Relaxed structures: RuPt

Biaxial strain was applied to RuPt in the (0001) plane. Positive strain is tensile. Indices refer to the conventional cell of the ordered crystal (R-3m). On the cubic axes of the simpler crystal in which Ru and Pt aren't told apart, (0001) is of the type {111}. The atoms and the rest of the lattice relaxed, so that the only stress is the imposed one.

RuPt (R-3m), relaxed in AM05 (Quantum ESPRESSO):
{"group": "R-3m", "cell": {"a": 2.714, "c": 13.24}, "sites": [["Pt", "3a", 0, 0, 0], ["Ru", "3b", 0, 0, 0.5]]}

RuPt (R-3m), relaxed in TPSS (VASP):
{"group": "R-3m", "cell": {"a": 2.737, "c": 13.342}, "sites": [["Pt", "3a", 0, 0, 0], ["Ru", "3b", 0, 0, 0.5]]}

RuPt (R-3m), -0.5% biaxial strain in the (0001) plane, relaxed in r2SCAN (VASP):
{"group": "R-3m", "cell": {"a": 2.722, "c": 13.396}, "sites": [["Pt", "3a", 0, 0, 0], ["Ru", "3b", 0, 0, 0.5]]}

RuPt (R-3m), -0.5% biaxial strain in the (0001) plane, relaxed in PBEsol (VASP):
{"group": "R-3m", "cell": {"a": 2.705, "c": 13.308}, "sites": [["Pt", "3a", 0, 0, 0], ["Ru", "3b", 0, 0, 0.5]]}

RuPt (R-3m), -0.5% biaxial strain in the (0001) plane, relaxed in TPSS (VASP):
{"group": "R-3m", "cell": {"a": 2.723, "c": 13.385}, "sites": [["Pt", "3a", 0, 0, 0], ["Ru", "3b", 0, 0, 0.5]]}

RuPt (R-3m), +0.5% biaxial strain in the (0001) plane, relaxed in r2SCAN (VASP):
{"group": "R-3m", "cell": {"a": 2.749, "c": 13.309}, "sites": [["Pt", "3a", 0, 0, 0], ["Ru", "3b", 0, 0, 0.5]]}

RuPt (R-3m), +0.5% biaxial strain in the (0001) plane, relaxed in PBEsol (VASP):
{"group": "R-3m", "cell": {"a": 2.732, "c": 13.223}, "sites": [["Pt", "3a", 0, 0, 0], ["Ru", "3b", 0, 0, 0.5]]}

RuPt (R-3m), +0.5% biaxial strain in the (0001) plane, relaxed in TPSS (VASP):
{"group": "R-3m", "cell": {"a": 2.75, "c": 13.301}, "sites": [["Pt", "3a", 0, 0, 0], ["Ru", "3b", 0, 0, 0.5]]}

RuPt (R-3m), +1% biaxial strain in the (0001) plane, relaxed in r2SCAN (VASP):
{"group": "R-3m", "cell": {"a": 2.763, "c": 13.268}, "sites": [["Pt", "3a", 0, 0, 0], ["Ru", "3b", 0, 0, 0.5]]}

RuPt (R-3m), +1% biaxial strain in the (0001) plane, relaxed in PBEsol (VASP):
{"group": "R-3m", "cell": {"a": 2.746, "c": 13.183}, "sites": [["Pt", "3a", 0, 0, 0], ["Ru", "3b", 0, 0, 0.5]]}

RuPt (R-3m), +1% biaxial strain in the (0001) plane, relaxed in AM05 (Quantum ESPRESSO):
{"group": "R-3m", "cell": {"a": 2.741, "c": 13.161}, "sites": [["Pt", "3a", 0, 0, 0], ["Ru", "3b", 0, 0, 0.5]]}

RuPt (R-3m), +1% biaxial strain in the (0001) plane, relaxed in TPSS (VASP):
{"group": "R-3m", "cell": {"a": 2.764, "c": 13.263}, "sites": [["Pt", "3a", 0, 0, 0], ["Ru", "3b", 0, 0, 0.5]]}

RuPt (R-3m), +1% biaxial strain in the (0001) plane, relaxed in LDA (SIESTA):
{"group": "R-3m", "cell": {"a": 2.731, "c": 13.113}, "sites": [["Pt", "3a", 0, 0, 0], ["Ru", "3b", 0, 0, 0.5]]}

RuPt (R-3m), +1% biaxial strain in the (0001) plane, other dimensions held, relaxed in r2SCAN (VASP):
{"group": "R-3m", "cell": {"a": 2.763, "c": 13.351}, "sites": [["Pt", "3a", 0, 0, 0], ["Ru", "3b", 0, 0, 0.5]]}

RuPt (R-3m), +1% biaxial strain in the (0001) plane, other dimensions held, relaxed in PBEsol (VASP):
{"group": "R-3m", "cell": {"a": 2.746, "c": 13.265}, "sites": [["Pt", "3a", 0, 0, 0], ["Ru", "3b", 0, 0, 0.5]]}

RuPt (R-3m), +1% biaxial strain in the (0001) plane, other dimensions held, relaxed in TPSS (VASP):
{"group": "R-3m", "cell": {"a": 2.764, "c": 13.342}, "sites": [["Pt", "3a", 0, 0, 0], ["Ru", "3b", 0, 0, 0.5]]}
